Crystal record: ZrMo2Se4Te2 (P3m1)

ZrMo2Se4Te2 was modelled from ZrPt2Se4Te2 (P3m1; itself made from PtSe2 by substitution) by replacing Pt by Mo.

Method
Structure relaxed by r2SCAN+rVV10 in the program VASP. Also run on that structure: the hybrid HSE06 (VASP). Relaxed separately: rev-vdW-DF2 (VASP).

Computing times, on virtual CPUs of a shared Intel Xeon server
Method | k-points | One run
r2SCAN+rVV10 (VASP) | 10×10×2 | not given
rev-vdW-DF2 (VASP) | 10×10×2 | not given
HSE06 (VASP) | 10×10×2 | not given
PBEsol+DMFT (w2dynamics) | 12×12×2 | 12 min on 8 CPUs
One run is the wall time to compute the 9-atom cell from scratch, at fixed geometry with those k-points, plus any analysis of its bands, orbitals and charges, which differs between methods. HSE06 (VASP) takes its exact exchange from every second k-point along each axis. DMFT's k-points and times are for primitive cells, which can have fewer atoms, and one run covers its bands and all the iterations of its loop.

The cell's proportions changed by 26% as it relaxed. A machine-learned potential finds that this structure, once disturbed, distorts and gains at least 100 meV per atom. HSE06 tends to make a metal's bands too wide and its moments too large, so a GGA is often nearer to measurement. The density of states is a broadened average over interpolated bands, and can be 20% or more from the value at the Fermi level itself.

Structure
The crystal is trigonal (P3m1). Its primitive cell in POSCAR format:
ZrMo2Se4Te2
1.0
3.5585 0 0
-1.7793 3.0818 0
0 0 19.308
Se Zr Te Mo
4 1 2 2
Direct
0.3333 0.6667 0.0898
0.6667 0.3333 0.5774
0.3333 0.6667 0.4283
0.3333 0.6667 0.7386
0 0 0.0044
0.6667 0.3333 0.2538
0.6667 0.3333 0.9002
0 0 0.3493
0 0 0.658

Properties
Property | r2SCAN+rVV10 | HSE06 | rev-vdW-DF2
Formation energy (eV/atom) | −0.619 | n/a | −0.545
Volume per atom (Å³) | 23.53 | n/a | 22.95
Density of states at E_F (states/eV per atom) | 0.39 | 0.19 | 0.50

It has no band gap in r2SCAN+rVV10, and the states at the Fermi level are mainly Mo d. It has none in HSE06 either. Dynamical mean-field theory (PBEsol+DMFT in w2dynamics; U = 3.2 eV and J = 0.53 eV on Mo d; a static U of 3 eV on Se p and 2 eV on Te p) describes the paramagnet at 600 K. Such results depend on U and J, and some true Mott insulators stay metals. The paramagnet is a Fermi liquid. It has a mass enhancement of 1.1 and no large unscreened d moment.